Relaxed structures: SrAlSn3

In SrAlSn3, every Al atom was replaced by Si, Zn or Ga. Each began in the structure of SrAlSn3, and the atoms and the lattice relaxed within its symmetry.

SrAlSn3 (I4mm), relaxed in SOGGA11 (VASP):
{"group": "I4mm", "cell": {"a": 5.401, "c": 10.433}, "sites": [["Al", "2a", 0, 0, 0.649], ["Sn", "2a", 0, 0, 0.3828], ["Sn", "4b", 0, 0.5, 0.2513], ["Sr", "2a", 0, 0, 0.0028]]}

SrAlSn3 (started in I4mm), relaxed in r2SCAN (our DFT code):
{"group": "Fmm2", "cell": {"a": 7.52, "b": 7.533, "c": 10.143}, "sites": [["Al", "4a", 0, 0, 0.349], ["Sn", "4a", 0, 0, 0.6162], ["Sn", "8b", 0.25, 0.25, 0.2495], ["Sr", "4a", 0, 0, 0.9987]]}

SrSiSn3 (Fmm2), relaxed in SOGGA11 (VASP):
{"group": "Fmm2", "cell": {"a": 7.41, "b": 7.859, "c": 10.252}, "sites": [["Si", "4a", 0, 0, 0.3422], ["Sn", "4a", 0, 0, 0.612], ["Sn", "8b", 0.25, 0.25, 0.2539], ["Sr", "4a", 0, 0, 0.0007]]}

SrSiSn3 (Fmm2), relaxed in rev-vdW-DF2 (CP2K):
{"group": "Fmm2", "cell": {"a": 7.374, "b": 7.945, "c": 10.051}, "sites": [["Si", "4a", 0, 0, 0.3394], ["Sn", "4a", 0, 0, 0.6085], ["Sn", "8b", 0.25, 0.25, 0.2557], ["Sr", "4a", 0, 0, 0.0035]]}

SrZnSn3 (I4mm), relaxed in SOGGA11 (VASP):
{"group": "I4mm", "cell": {"a": 5.213, "c": 10.906}, "sites": [["Sn", "2a", 0, 0, 0.3924], ["Sn", "4b", 0, 0.5, 0.2494], ["Sr", "2a", 0, 0, 0.0021], ["Zn", "2a", 0, 0, 0.6439]]}

SrZnSn3 (started in I4mm), relaxed in r2SCAN (our DFT code):
{"group": "Fmm2", "cell": {"a": 7.251, "b": 7.254, "c": 10.542}, "sites": [["Sn", "4a", 0, 0, 0.3958], ["Sn", "8b", 0.25, 0.25, 0.2481], ["Sr", "4a", 0, 0, 0.9984], ["Zn", "4a", 0, 0, 0.6469]]}

SrZnSn3 (I4mm), relaxed in rev-vdW-DF2 (CP2K):
{"group": "I4mm", "cell": {"a": 5.23, "c": 10.612}, "sites": [["Sn", "2a", 0, 0, 0.3979], ["Sn", "4b", 0, 0.5, 0.2466], ["Sr", "2a", 0, 0, 0.9963], ["Zn", "2a", 0, 0, 0.6499]]}

SrGaSn3 (started in I4mm), relaxed in SOGGA11 (VASP):
{"group": "Fmm2", "cell": {"a": 7.645, "b": 7.65, "c": 10.334}, "sites": [["Ga", "4a", 0, 0, 0.6519], ["Sn", "4a", 0, 0, 0.3838], ["Sn", "8b", 0.25, 0.25, 0.2498], ["Sr", "4a", 0, 0, 0.0019]]}

SrGaSn3 (I4mm), relaxed in r2SCAN (our DFT code):
{"group": "I4mm", "cell": {"a": 5.338, "c": 10.036}, "sites": [["Ga", "2a", 0, 0, 0.3464], ["Sn", "2a", 0, 0, 0.6149], ["Sn", "4b", 0, 0.5, 0.2509], ["Sr", "2a", 0, 0, 0.9997]]}

SrSiSn3 (Fmm2), held on the lattice of SrAlSn3, relaxed in PBEsol (our DFT code):
{"group": "Fmm2", "cell": {"a": 7.471, "b": 7.477, "c": 10.046}, "sites": [["Si", "4a", 0, 0, 0.3396], ["Sn", "4a", 0, 0, 0.6092], ["Sn", "8b", 0.25, 0.25, 0.2549], ["Sr", "4a", 0, 0, 0.0042]]}

SrSiSn3 (Fmm2), held on the lattice of SrAlSn3, relaxed in SOGGA11 (VASP):
{"group": "Fmm2", "cell": {"a": 7.637, "b": 7.639, "c": 10.433}, "sites": [["Si", "4a", 0, 0, 0.3421], ["Sn", "4a", 0, 0, 0.6118], ["Sn", "8b", 0.25, 0.25, 0.254], ["Sr", "4a", 0, 0, 0.001]]}

SrSiSn3 (Fmm2), held on the lattice of SrAlSn3, relaxed in r2SCAN (our DFT code):
{"group": "Fmm2", "cell": {"a": 7.523, "b": 7.528, "c": 10.145}, "sites": [["Si", "4a", 0, 0, 0.6601], ["Sn", "4a", 0, 0, 0.3888], ["Sn", "8b", 0.25, 0.25, 0.2459], ["Sr", "4a", 0, 0, 0.9966]]}
